Magnetic moments of Dy6Y4FeZn3 (P63/mmc)

The starting structure is that of Y10PdCd3 (P63/mmc), with the Y on one of its sites replaced by Dy, Pd replaced by Fe, and Cd replaced by Zn.

Method
VASP relaxed the atoms and the lattice in PBE, with PBE PAW potentials (Fe_pv, Zn, Y_sv, Dy_3), a 520 eV cutoff, Gaussian smearing of 0.1 eV and 3×3×3 k-points along the computed cell's own vectors. The spins are collinear and spin–orbit coupling is left out, so no moment has an orbital part. An atom's moment is the part within a sphere round it, so the atoms' moments needn't add up to the cell's.

Computing times, on virtual CPUs of a shared server
Method | k-points | Work | Runs | Total CPU time
PBE (VASP) | 3×3×3 | 1 cell of 28 atoms, relaxed | 3 | 4 h
A total includes any relaxation, mostly from another method's geometry, and further runs for band edges, spin states, other properties or references, whose cells and meshes can differ.

The 4f electrons of Dy are frozen in the core, as in Dy³⁺, so no computed moment includes theirs. By Hund's rules the free ion has 10 μB, from spin and orbit together, and a crystal's field can lower that. The PBE formation energy is against the pure elements, each relaxed by the same method, and has no fitted corrections. In a test on known compounds, such values lay typically 0.05 eV per atom from measured enthalpies, and over 0.18 in one case of ten. It doesn't show whether the crystal is stable against other compounds.

Structure
The crystal is hexagonal (P63/mmc). Its 28-atom cell in fractional coordinates:
a, b, c = 9.411, 9.411, 9.543 Å; α, β, γ = 90°, 90°, 120°
Fe 0.6667 0.3333 0.25
Fe 0.3333 0.6667 0.75
Zn 0.1147 0.2294 0.25
Zn 0.7706 0.8853 0.25
Zn 0.1147 0.8853 0.25
Zn 0.8853 0.7706 0.75
Zn 0.2294 0.1147 0.75
Zn 0.8853 0.1147 0.75
Y 0.458 0.916 0.25
Y 0.084 0.542 0.25
Y 0.458 0.542 0.25
Y 0.542 0.084 0.75
Y 0.916 0.458 0.75
Y 0.542 0.458 0.75
Y 0 0 0.5
Y 0 0 0
Dy 0.7905 0.581 0.4367
Dy 0.419 0.2095 0.4367
Dy 0.7905 0.2095 0.4367
Dy 0.2095 0.419 0.5633
Dy 0.581 0.7905 0.5633
Dy 0.2095 0.7905 0.5633
Dy 0.2095 0.419 0.9367
Dy 0.581 0.7905 0.9367
Dy 0.2095 0.7905 0.9367
Dy 0.7905 0.581 0.0633
Dy 0.419 0.2095 0.0633
Dy 0.7905 0.2095 0.0633

Spin moments in μB, without the 4f electrons of Dy, in the same order of atoms:
PBE: 0.00 0.00 0.00 0.00 0.00 0.00 0.00 0.00 0.00 0.00 0.00 0.00 0.00 0.00 0.00 0.00 0.00 0.00 0.00 0.00 0.00 0.00 0.00 0.00 0.00 0.00 0.00 0.00

Results
Property | Method and value
Net spin moment of the 28-atom cell, without the 4f electrons of Dy | PBE gives 0.00 μB
Formation energy | PBE gives −0.169 eV/atom
Volume | PBE gives 26.14 Å³ per atom

In PBE the state given has no atom with a moment of 0.1 μB or more, and no gap or one of under 0.1 eV. Its spins started with sizes of 3 μB on Fe. The crystal was first relaxed from a start with parallel spins, and one other pattern of signs was then tried at that geometry. That ended with much the same moments as the first. An order that wasn't tried may lie lower. The relaxation kept the symmetry of the atoms and their starting spins. Any distortions of under 0.02 Å were then averaged out.